Crystal record: Ba2Cu3S5 (Cmmm)

Ba2Cu3S5 was built from Ba2Cu3O5 (Cmmm) by replacing O by S.

Method
We optimised the atoms and lattice with plane-wave PBEsol, keeping the symmetry. For comparison we relaxed it with the hybrid HSE06, the machine-learned potential MACE-MPA-0 and r2SCAN.

Computing times, on virtual CPUs of a shared AMD EPYC server
Method | k-points | One run
PBEsol | 7×7×7 | 71 s on 1 CPU
r2SCAN | 7×7×7 | 62 s on 1 CPU
HSE06 | 7×7×7 | 52 s on 12 CPUs
MACE-MPA-0 | n/a | under 1 s on 1 CPU
One run is the wall time to compute the 10-atom cell from scratch, at fixed geometry with those k-points, plus any analysis of its bands, orbitals and charges, which differs between methods.

The formation energy's elemental references include the S8 molecule. HSE06 tends to make a metal's bands too wide and its moments too large, so a GGA is often nearer to measurement. The density of states is a broadened average over interpolated bands, and can be 20% or more from the value at the Fermi level itself.

Properties
Property | PBEsol | HSE06 | MACE-MPA-0 | r2SCAN
Formation energy (eV/atom) | −0.919 | −0.973 | −0.878 | −1.064
Volume per atom (Å³) | 23.02 | 24.30 | 24.37 | 23.99
Bulk modulus (GPa) | 54 | n/a | 49 | 48
Density of states at E_F (states/eV per atom) | 0.33 | 0.23 | n/a | 0.32
Shear modulus (GPa) | 17 | n/a | 14 | 14
Debye temperature from elasticity (K) | 227 | n/a | 211 | 210
Highest phonon at Γ (cm⁻¹) | 358 | n/a | 338 | 350

It has no band gap in PBEsol, and the states at the Fermi level are mainly S p and Cu d. It has none in HSE06 either.

Stability
At 0 K, PBEsol finds no imaginary vibration at the zone centre.

Structure
The crystal is orthorhombic (Cmmm). Its primitive cell in fractional coordinates:
a, b, c = 4.294, 4.582, 11.922 Å; α, β, γ = 78.92°, 90°, 90°
S 0.5 0 0
S 0.5 0.7903 0.4193
S 0.5 0.2097 0.5807
S 0.5 0.6015 0.797
S 0.5 0.3985 0.203
Cu 0.5 0.5 0
Cu 0.5 0.696 0.608
Cu 0.5 0.304 0.392
Ba 0 0.8978 0.2044
Ba 0 0.1022 0.7956